Relaxed structures: Ti3FeRh2

Films of Ti3FeRh2 with (101) faces were cut to different thicknesses. Each has the bulk's composition, and bare surfaces. Indices refer to the conventional cell of the ordered crystal (P4/mmm). On the cubic axes of the simpler crystal in which Fe and Rh aren't told apart, (101) is of the type {310}. The in-plane lattice was held at the bulk's, and all atoms relaxed.

The (101) surface of Ti3FeRh2 (P4/mmm), 5.6 Å film, relaxed in r2SCAN:
12
Lattice="10.1955 0 0 0 2.9389 0 0 0 17.7374" pbc="T T F"
Rh 0.856 1.469 6.511
Ti 5.907 0 6.754
Ti 9.347 0 7.44
Fe 4.525 1.469 7.769
Ti 2.492 0 7.996
Rh 7.304 1.469 8.428
Rh 0.365 1.469 9.309
Ti 5.177 0 9.741
Fe 3.143 1.469 9.968
Ti 8.517 0 10.298
Ti 1.762 0 10.984
Rh 6.813 1.469 11.227

The (101) surface of Ti3FeRh2 (P4/mmm), 5.6 Å film, relaxed in PBEsol:
12
Lattice="10.1439 0 0 0 2.9156 0 0 0 17.7374" pbc="T T F"
Rh 0.868 1.458 6.533
Ti 5.876 0 6.761
Ti 9.287 0 7.453
Fe 4.499 1.458 7.773
Ti 2.468 0 8.007
Rh 7.251 1.458 8.439
Rh 0.379 1.458 9.298
Ti 5.162 0 9.73
Fe 3.131 1.458 9.964
Ti 8.487 0 10.284
Ti 1.754 0 10.976
Rh 6.762 1.458 11.204

The (101) surface of Ti3FeRh2 (P4/mmm), 8.4 Å film, relaxed in r2SCAN:
18
Lattice="10.1955 0 0 0 2.9389 0 0 0 20.53" pbc="T T F"
Ti 5.914 0 6.597
Rh 1.01 1.469 6.633
Ti 9.368 0 7.4
Fe 4.455 1.469 7.664
Ti 2.511 0 8.187
Rh 7.275 1.469 8.305
Rh 0.364 1.469 9.298
Ti 5.261 0 9.446
Ti 8.511 0 10.265
Fe 3.413 1.469 10.265
Ti 1.565 0 11.084
Rh 6.462 1.469 11.232
Rh 9.746 1.469 12.225
Ti 4.315 0 12.343
Fe 2.371 1.469 12.866
Ti 7.654 0 13.13
Ti 0.913 0 13.933
Rh 5.816 1.469 13.897

The (101) surface of Ti3FeRh2 (P4/mmm), 8.4 Å film, relaxed in PBEsol:
18
Lattice="10.1439 0 0 0 2.9156 0 0 0 20.53" pbc="T T F"
Ti 5.891 0 6.633
Rh 1.029 1.458 6.659
Ti 9.313 0 7.393
Fe 4.437 1.458 7.678
Ti 2.498 0 8.209
Rh 7.249 1.458 8.342
Rh 0.334 1.458 9.282
Ti 5.238 0 9.465
Ti 8.468 0 10.265
Fe 3.396 1.458 10.265
Ti 1.554 0 11.065
Rh 6.458 1.458 11.248
Rh 9.687 1.458 12.188
Ti 4.293 0 12.321
Fe 2.354 1.458 12.852
Ti 7.622 0 13.137
Ti 0.901 0 13.897
Rh 5.763 1.458 13.871

The (101) surface of Ti3FeRh2 (P4/mmm), 11.2 Å film, relaxed in r2SCAN:
24
Lattice="10.1955 0 0 0 2.9389 0 0 0 23.3226" pbc="T T F"
Ti 5.873 0 6.51
Rh 1.077 1.469 6.657
Ti 9.428 0 7.42
Fe 4.45 1.469 7.652
Ti 2.524 0 8.228
Rh 7.247 1.469 8.187
Ti 5.34 0 9.369
Rh 0.502 1.469 9.352
Ti 8.531 0 10.138
Fe 3.423 1.469 10.279
Ti 1.596 0 11.185
Rh 6.555 1.469 11.248
Ti 4.388 0 12.137
Rh 9.625 1.469 12.074
Fe 2.561 1.469 13.043
Ti 7.649 0 13.185
Ti 0.644 0 13.953
Rh 5.482 1.469 13.97
Ti 3.46 0 15.095
Rh 8.933 1.469 15.135
Fe 1.534 1.469 15.671
Ti 6.751 0 15.903
Rh 4.907 1.469 16.666
Ti 0.111 0 16.813

The (101) surface of Ti3FeRh2 (P4/mmm), 11.2 Å film, relaxed in PBEsol:
24
Lattice="10.1439 0 0 0 2.9156 0 0 0 23.3226" pbc="T T F"
Ti 5.857 0 6.558
Rh 1.087 1.458 6.695
Ti 9.374 0 7.447
Fe 4.423 1.458 7.658
Rh 7.214 1.458 8.239
Ti 2.502 0 8.264
Ti 5.294 0 9.393
Rh 0.471 1.458 9.359
Ti 8.475 0 10.162
Fe 3.382 1.458 10.277
Ti 1.588 0 11.193
Rh 6.511 1.458 11.252
Ti 4.365 0 12.13
Rh 9.587 1.458 12.07
Fe 2.571 1.458 13.046
Ti 7.623 0 13.161
Ti 0.659 0 13.93
Rh 5.483 1.458 13.964
Ti 3.452 0 15.058
Rh 8.883 1.458 15.083
Fe 1.531 1.458 15.665
Ti 6.723 0 15.876
Rh 4.867 1.458 16.627
Ti 0.097 0 16.765
